Relaxed structures: Hf2S3Se

Shear strain was applied to Hf2S3Se between [0001] and [11-20]. The strain is the decrease of the right angle between them, in hundredths of a radian. Only the atoms relaxed in the strained cells.

Hf2S3Se (P3m1), +1.12% shear strain between [0001] and [11-20], relaxed in PBE+D3(BJ) (GPAW):
6
Lattice="0.0102 1.8181 -3.149 0.0102 1.8181 3.149 11.8015 0.0663 0" pbc="T T T"
S 8.798 1.851 -1.051
Hf 1.594 1.827 -1.049
S 5.901 0.048 -0.001
Se 11.739 0.083 0.001
Hf 7.354 1.859 1.049
S 3.01 1.819 1.051

Hf2S3Se (P3m1), +2.25% shear strain between [0001] and [11-20], relaxed in PBE+D3(BJ) (GPAW):
6
Lattice="0.0204 1.8181 -3.149 0.0204 1.8181 3.149 11.8015 0.1331 0" pbc="T T T"
S 8.808 1.886 -1.054
Hf 1.604 1.834 -1.045
S 5.901 0.098 -0.004
Se 11.739 0.165 0.004
Hf 7.365 1.903 1.045
S 3.02 1.819 1.054

Hf2S3Se (P3m1), +3.38% shear strain between [0001] and [11-20], relaxed in PBE+D3(BJ) (GPAW):
6
Lattice="0.0306 1.8181 -3.149 0.0306 1.8181 3.149 11.8015 0.2 0" pbc="T T T"
S 8.818 1.921 -1.068
Hf 1.614 1.842 -1.031
S 5.902 0.149 -0.018
Se 11.739 0.247 0.018
Hf 7.376 1.946 1.031
S 3.029 1.817 1.068
